Relaxed structures: Cs2CeCl6

In Cs2CeCl6, every Cl atom was replaced by Br or I. Each began in the structure of Cs2CeCl6, and the atoms and the lattice relaxed within its symmetry.

Cs2CeCl6 (P-3m1), relaxed in HSE06 (VASP):
{"group": "P-3m1", "cell": {"a": 7.599, "c": 6.183}, "sites": [["Ce", "1a", 0, 0, 0], ["Cl", "6i", 0.1651, 0.3302, 0.767], ["Cs", "2d", "1/3", "2/3", 0.2679]]}

Cs2CeCl6 (P-3m1), relaxed in PBEsol (VASP):
{"group": "P-3m1", "cell": {"a": 7.421, "c": 5.997}, "sites": [["Ce", "1a", 0, 0, 0], ["Cl", "6i", 0.1691, 0.3382, 0.7603], ["Cs", "2d", "1/3", "2/3", 0.2632]]}

Cs2CeCl6 (P-3m1), relaxed in r2SCAN (VASP):
{"group": "P-3m1", "cell": {"a": 7.52, "c": 6.068}, "sites": [["Ce", "1a", 0, 0, 0], ["Cl", "6i", 0.1681, 0.3361, 0.761], ["Cs", "2d", "1/3", "2/3", 0.2656]]}

Cs2CeCl6 (P-3m1), relaxed in PBEsol+D3(BJ) (GPAW):
{"group": "P-3m1", "cell": {"a": 7.257, "c": 5.825}, "sites": [["Ce", "1a", 0, 0, 0], ["Cl", "6i", 0.1719, 0.3438, 0.753], ["Cs", "2d", "1/3", "2/3", 0.2596]]}

Cs2CeCl6 (P-3m1), relaxed in SG4 (VASP):
{"group": "P-3m1", "cell": {"a": 7.508, "c": 6.118}, "sites": [["Ce", "1a", 0, 0, 0], ["Cl", "6i", 0.1672, 0.3344, 0.7653], ["Cs", "2d", "1/3", "2/3", 0.2605]]}

Cs2CeBr6 (P-3m1), relaxed in PBEsol (VASP):
{"group": "P-3m1", "cell": {"a": 7.74, "c": 6.326}, "sites": [["Br", "6i", 0.1706, 0.3411, 0.7554], ["Ce", "1a", 0, 0, 0], ["Cs", "2d", "1/3", "2/3", 0.2523]]}

Cs2CeBr6 (P-3m1), relaxed in PBEsol+D3(BJ) (GPAW):
{"group": "P-3m1", "cell": {"a": 7.567, "c": 6.138}, "sites": [["Br", "6i", 0.1731, 0.3463, 0.7477], ["Ce", "1a", 0, 0, 0], ["Cs", "2d", "1/3", "2/3", 0.2501]]}

Cs2CeBr6 (P-3m1), relaxed in SG4 (VASP):
{"group": "P-3m1", "cell": {"a": 7.817, "c": 6.451}, "sites": [["Br", "6i", 0.1689, 0.3379, 0.7604], ["Ce", "1a", 0, 0, 0], ["Cs", "2d", "1/3", "2/3", 0.2472]]}

Cs2CeI6 (P-3m1), relaxed in HSE06 (VASP):
{"group": "P-3m1", "cell": {"a": 8.491, "c": 7.125}, "sites": [["Ce", "1a", 0, 0, 0], ["Cs", "2d", "1/3", "2/3", 0.2281], ["I", "6i", 0.1672, 0.3344, 0.7605]]}

Cs2CeI6 (P-3m1), relaxed in PBEsol+D3(BJ) (GPAW):
{"group": "P-3m1", "cell": {"a": 8.04, "c": 6.586}, "sites": [["Ce", "1a", 0, 0, 0], ["Cs", "2d", "1/3", "2/3", 0.2377], ["I", "6i", 0.1739, 0.3479, 0.7404]]}

Cs2CeI6 (P-3m1), relaxed in SG4 (VASP):
{"group": "P-3m1", "cell": {"a": 8.293, "c": 6.897}, "sites": [["Ce", "1a", 0, 0, 0], ["Cs", "2d", "1/3", "2/3", 0.2313], ["I", "6i", 0.1703, 0.3405, 0.7518]]}

Cs2CeBr6 (P-3m1), held on the lattice of Cs2CeCl6, relaxed in HSE06 (VASP):
{"group": "P-3m1", "cell": {"a": 7.598, "c": 6.194}, "sites": [["Br", "6i", 0.1716, 0.3433, 0.7511], ["Ce", "1a", 0, 0, 0], ["Cs", "2d", "1/3", "2/3", 0.253]]}

Cs2CeBr6 (P-3m1), held on the lattice of Cs2CeCl6, relaxed in PBEsol (VASP):
{"group": "P-3m1", "cell": {"a": 7.422, "c": 5.998}, "sites": [["Br", "6i", 0.1748, 0.3496, 0.7422], ["Ce", "1a", 0, 0, 0], ["Cs", "2d", "1/3", "2/3", 0.2462]]}

Cs2CeBr6 (P-3m1), held on the lattice of Cs2CeCl6, relaxed in r2SCAN (VASP):
{"group": "P-3m1", "cell": {"a": 7.52, "c": 6.069}, "sites": [["Br", "6i", 0.174, 0.348, 0.7445], ["Ce", "1a", 0, 0, 0], ["Cs", "2d", "1/3", "2/3", 0.2491]]}

Cs2CeBr6 (P-3m1), held on the lattice of Cs2CeCl6, relaxed in PBEsol+D3(BJ) (GPAW):
{"group": "P-3m1", "cell": {"a": 7.257, "c": 5.826}, "sites": [["Br", "6i", 0.1768, 0.3535, 0.7351], ["Ce", "1a", 0, 0, 0], ["Cs", "2d", "1/3", "2/3", 0.2396]]}

Cs2CeBr6 (P-3m1), held on the lattice of Cs2CeCl6, relaxed in SG4 (VASP):
{"group": "P-3m1", "cell": {"a": 7.509, "c": 6.12}, "sites": [["Br", "6i", 0.1734, 0.3467, 0.747], ["Ce", "1a", 0, 0, 0], ["Cs", "2d", "1/3", "2/3", 0.2486]]}
